Relaxed structures: KNbO3

A uniaxial stress strained KNbO3 along [1-100]. Positive strain is tensile. The atoms and the rest of the lattice relaxed, so that the only stress is the imposed one.

KNbO3 (R3m), -1.5% uniaxial strain along [1-100], relaxed in r2SCAN (our DFT code):
{"group": "Cm", "cell": {"a": 5.726, "b": 5.728, "c": 3.949, "beta": 90.81}, "sites": [["K", "2a", 0.434, 0.5, 0.0744], ["Nb", "2a", 0.4487, 0, 0.572], ["O", "2a", 0.4104, 0, 0.077], ["O", "4b", 0.1642, 0.2539, 0.5776]]}

KNbO3 (R3m), -1.5% uniaxial strain along [1-100], relaxed in PBEsol (our DFT code):
{"group": "Cm", "cell": {"a": 5.687, "b": 5.698, "c": 3.943, "beta": 90.88}, "sites": [["K", "2a", 0.4332, 0.5, 0.0744], ["Nb", "2a", 0.446, 0, 0.5724], ["O", "2a", 0.4113, 0, 0.0767], ["O", "4b", 0.1654, 0.2524, 0.5776]]}

KNbO3 (R3m), -1.5% uniaxial strain along [1-100], relaxed in TM (VASP):
{"group": "Cm", "cell": {"a": 5.739, "b": 5.736, "c": 3.954, "beta": 90.83}, "sites": [["K", "2a", 0.4334, 0.5, 0.0742], ["Nb", "2a", 0.4502, 0, 0.5706], ["O", "2a", 0.4091, 0, 0.0775], ["O", "4b", 0.1643, 0.2534, 0.5782]]}

KNbO3 (R3m), -0.75% uniaxial strain along [1-100], relaxed in r2SCAN (our DFT code):
{"group": "Cm", "cell": {"a": 5.735, "b": 5.717, "c": 3.965, "beta": 90.27}, "sites": [["K", "2a", 0.4338, 0.5, 0.0739], ["Nb", "2a", 0.4484, 0, 0.5705], ["O", "2a", 0.4115, 0, 0.0784], ["O", "4b", 0.1639, 0.2536, 0.5779]]}

KNbO3 (R3m), -0.75% uniaxial strain along [1-100], relaxed in PBEsol (our DFT code):
{"group": "Cm", "cell": {"a": 5.695, "b": 5.687, "c": 3.958, "beta": 90.32}, "sites": [["K", "2a", 0.4331, 0.5, 0.0741], ["Nb", "2a", 0.4457, 0, 0.5716], ["O", "2a", 0.4123, 0, 0.0776], ["O", "4b", 0.1651, 0.2521, 0.5777]]}

KNbO3 (R3m), -0.75% uniaxial strain along [1-100], relaxed in TM (VASP):
{"group": "Cm", "cell": {"a": 5.745, "b": 5.722, "c": 3.972, "beta": 90.33}, "sites": [["K", "2a", 0.4331, 0.5, 0.0731], ["Nb", "2a", 0.4498, 0, 0.5673], ["O", "2a", 0.4105, 0, 0.0797], ["O", "4b", 0.164, 0.2529, 0.5792]]}

KNbO3 (R3m), +0.75% uniaxial strain along [1-100], relaxed in r2SCAN (our DFT code) (doubtful: the cells may differ in a second way, such as a distortion that only some of them made, so their differences needn't come from the stated change):
{"group": "Cm", "cell": {"a": 5.687, "b": 5.669, "c": 4.041, "beta": 90.34}, "sites": [["K", "2a", 0.0687, 0, 0.0846], ["Nb", "2a", 0.0571, 0.5, 0.5983], ["O", "2a", 0.0826, 0.5, 0.0626], ["O", "4b", 0.3351, 0.2488, 0.5666]]}

KNbO3 (R3m), +0.75% uniaxial strain along [1-100], relaxed in PBEsol (our DFT code) (doubtful: the cells may differ in a second way, such as a distortion that only some of them made, so their differences needn't come from the stated change):
{"group": "Cm", "cell": {"a": 5.659, "b": 5.645, "c": 4.027, "beta": 90.34}, "sites": [["K", "2a", 0.0694, 0, 0.0846], ["Nb", "2a", 0.0597, 0.5, 0.5969], ["O", "2a", 0.0819, 0.5, 0.0643], ["O", "4b", 0.3338, 0.2498, 0.5664]]}

KNbO3 (R3m), +0.75% uniaxial strain along [1-100], relaxed in TM (VASP) (doubtful: the cells may differ in a second way, such as a distortion that only some of them made, so their differences needn't come from the stated change):
{"group": "Cm", "cell": {"a": 5.703, "b": 5.682, "c": 4.041, "beta": 90.38}, "sites": [["K", "2a", 0.0689, 0, 0.0835], ["Nb", "2a", 0.055, 0.5, 0.5986], ["O", "2a", 0.0837, 0.5, 0.0637], ["O", "4b", 0.3355, 0.2491, 0.5663]]}

KNbO3 (R3m), +1.5% uniaxial strain along [1-100], other dimensions held, relaxed in TM (VASP):
{"group": "Cm", "cell": {"a": 5.733, "b": 5.688, "c": 4.068, "beta": 90.56}, "sites": [["K", "2a", 0.0687, 0, 0.0672], ["Nb", "2a", 0.0547, 0.5, 0.551], ["O", "2a", 0.0825, 0.5, 0.0905], ["O", "4b", 0.3364, 0.2487, 0.585]]}
